Relaxed structures: Al5P2As3

Hydrostatic pressure was applied to Al5P2As3. The atoms and the lattice relaxed at each pressure.

Al5P2As3 (I-4m2), relaxed in WC (Quantum ESPRESSO):
{"group": "I-4m2", "cell": {"a": 3.96, "c": 27.928}, "sites": [["Al", "2d", 0, 0.5, 0.75], ["Al", "4f", 0, 0.5, 0.1545], ["Al", "4f", 0, 0.5, 0.5515], ["As", "2b", 0, 0, 0.5], ["As", "4e", 0, 0, 0.103], ["P", "4e", 0, 0, 0.2977]]}

Al5P2As3 (I-4m2), at 1.5 GPa, relaxed in r2SCAN (our DFT code):
{"group": "I-4m2", "cell": {"a": 3.937, "c": 27.787}, "sites": [["Al", "2d", 0, 0.5, 0.75], ["Al", "4f", 0, 0.5, 0.1541], ["Al", "4f", 0, 0.5, 0.5514], ["As", "2b", 0, 0, 0.5], ["As", "4e", 0, 0, 0.1028], ["P", "4e", 0, 0, 0.2979]]}

Al5P2As3 (I-4m2), at 1.5 GPa, relaxed in PBEsol (our DFT code):
{"group": "I-4m2", "cell": {"a": 3.933, "c": 27.735}, "sites": [["Al", "2d", 0, 0.5, 0.75], ["Al", "4f", 0, 0.5, 0.1543], ["Al", "4f", 0, 0.5, 0.5515], ["As", "2b", 0, 0, 0.5], ["As", "4e", 0, 0, 0.1029], ["P", "4e", 0, 0, 0.2978]]}

Al5P2As3 (I-4m2), at 1.5 GPa, relaxed in WC (Quantum ESPRESSO):
{"group": "I-4m2", "cell": {"a": 3.936, "c": 27.752}, "sites": [["Al", "2c", 0, 0.5, 0.25], ["Al", "4f", 0, 0.5, 0.0515], ["Al", "4f", 0, 0.5, 0.6545], ["As", "2a", 0, 0, 0], ["As", "4e", 0, 0, 0.397], ["P", "4e", 0, 0, 0.2023]]}

Al5P2As3 (I-4m2), at 1.5 GPa, relaxed in r2SCAN+D4 (our DFT code):
{"group": "I-4m2", "cell": {"a": 3.925, "c": 27.7}, "sites": [["Al", "2d", 0, 0.5, 0.75], ["Al", "4f", 0, 0.5, 0.1541], ["Al", "4f", 0, 0.5, 0.5514], ["As", "2b", 0, 0, 0.5], ["As", "4e", 0, 0, 0.1028], ["P", "4e", 0, 0, 0.2979]]}

Al5P2As3 (I-4m2), at 1.5 GPa, relaxed in LDA (CP2K):
{"group": "I-4m2", "cell": {"a": 3.904, "c": 27.535}, "sites": [["Al", "2d", 0, 0.5, 0.75], ["Al", "4f", 0, 0.5, 0.1542], ["Al", "4f", 0, 0.5, 0.5515], ["As", "2b", 0, 0, 0.5], ["As", "4e", 0, 0, 0.1028], ["P", "4e", 0, 0, 0.2978]]}

Al5P2As3 (I-4m2), at 3 GPa, relaxed in r2SCAN (our DFT code):
{"group": "I-4m2", "cell": {"a": 3.915, "c": 27.631}, "sites": [["Al", "2c", 0, 0.5, 0.25], ["Al", "4f", 0, 0.5, 0.0514], ["Al", "4f", 0, 0.5, 0.6541], ["As", "2a", 0, 0, 0], ["As", "4e", 0, 0, 0.3972], ["P", "4e", 0, 0, 0.2021]]}

Al5P2As3 (I-4m2), at 3 GPa, relaxed in PBEsol (our DFT code):
{"group": "I-4m2", "cell": {"a": 3.911, "c": 27.572}, "sites": [["Al", "2d", 0, 0.5, 0.75], ["Al", "4f", 0, 0.5, 0.1543], ["Al", "4f", 0, 0.5, 0.5515], ["As", "2b", 0, 0, 0.5], ["As", "4e", 0, 0, 0.1029], ["P", "4e", 0, 0, 0.2978]]}

Al5P2As3 (I-4m2), at 3 GPa, relaxed in WC (Quantum ESPRESSO):
{"group": "I-4m2", "cell": {"a": 3.914, "c": 27.589}, "sites": [["Al", "2d", 0, 0.5, 0.75], ["Al", "4f", 0, 0.5, 0.1545], ["Al", "4f", 0, 0.5, 0.5515], ["As", "2b", 0, 0, 0.5], ["As", "4e", 0, 0, 0.103], ["P", "4e", 0, 0, 0.2977]]}

Al5P2As3 (I-4m2), at 3 GPa, relaxed in r2SCAN+D4 (our DFT code):
{"group": "I-4m2", "cell": {"a": 3.904, "c": 27.548}, "sites": [["Al", "2d", 0, 0.5, 0.75], ["Al", "4f", 0, 0.5, 0.1541], ["Al", "4f", 0, 0.5, 0.5514], ["As", "2b", 0, 0, 0.5], ["As", "4e", 0, 0, 0.1028], ["P", "4e", 0, 0, 0.2979]]}

Al5P2As3 (I-4m2), at 3 GPa, relaxed in LDA (CP2K):
{"group": "I-4m2", "cell": {"a": 3.882, "c": 27.377}, "sites": [["Al", "2d", 0, 0.5, 0.75], ["Al", "4f", 0, 0.5, 0.1543], ["Al", "4f", 0, 0.5, 0.5515], ["As", "2b", 0, 0, 0.5], ["As", "4e", 0, 0, 0.1028], ["P", "4e", 0, 0, 0.2978]]}

Al5P2As3 (I-4m2), at 6 GPa, relaxed in r2SCAN (our DFT code):
{"group": "I-4m2", "cell": {"a": 3.877, "c": 27.349}, "sites": [["Al", "2d", 0, 0.5, 0.75], ["Al", "4f", 0, 0.5, 0.1541], ["Al", "4f", 0, 0.5, 0.5514], ["As", "2b", 0, 0, 0.5], ["As", "4e", 0, 0, 0.1028], ["P", "4e", 0, 0, 0.2979]]}

Al5P2As3 (I-4m2), at 6 GPa, relaxed in PBEsol (our DFT code):
{"group": "I-4m2", "cell": {"a": 3.871, "c": 27.277}, "sites": [["Al", "2d", 0, 0.5, 0.75], ["Al", "4f", 0, 0.5, 0.1544], ["Al", "4f", 0, 0.5, 0.5515], ["As", "2b", 0, 0, 0.5], ["As", "4e", 0, 0, 0.1029], ["P", "4e", 0, 0, 0.2978]]}

Al5P2As3 (I-4m2), at 6 GPa, relaxed in WC (Quantum ESPRESSO):
{"group": "I-4m2", "cell": {"a": 3.874, "c": 27.295}, "sites": [["Al", "2d", 0, 0.5, 0.75], ["Al", "4f", 0, 0.5, 0.1545], ["Al", "4f", 0, 0.5, 0.5515], ["As", "2b", 0, 0, 0.5], ["As", "4e", 0, 0, 0.103], ["P", "4e", 0, 0, 0.2977]]}

Al5P2As3 (I-4m2), at 6 GPa, relaxed in r2SCAN+D4 (our DFT code):
{"group": "I-4m2", "cell": {"a": 3.866, "c": 27.271}, "sites": [["Al", "2d", 0, 0.5, 0.75], ["Al", "4f", 0, 0.5, 0.1542], ["Al", "4f", 0, 0.5, 0.5514], ["As", "2b", 0, 0, 0.5], ["As", "4e", 0, 0, 0.1028], ["P", "4e", 0, 0, 0.2979]]}

Al5P2As3 (I-4m2), at 6 GPa, relaxed in LDA (CP2K):
{"group": "I-4m2", "cell": {"a": 3.843, "c": 27.09}, "sites": [["Al", "2c", 0, 0.5, 0.25], ["Al", "4f", 0, 0.5, 0.0515], ["Al", "4f", 0, 0.5, 0.6543], ["As", "2a", 0, 0, 0], ["As", "4e", 0, 0, 0.3971], ["P", "4e", 0, 0, 0.2022]]}
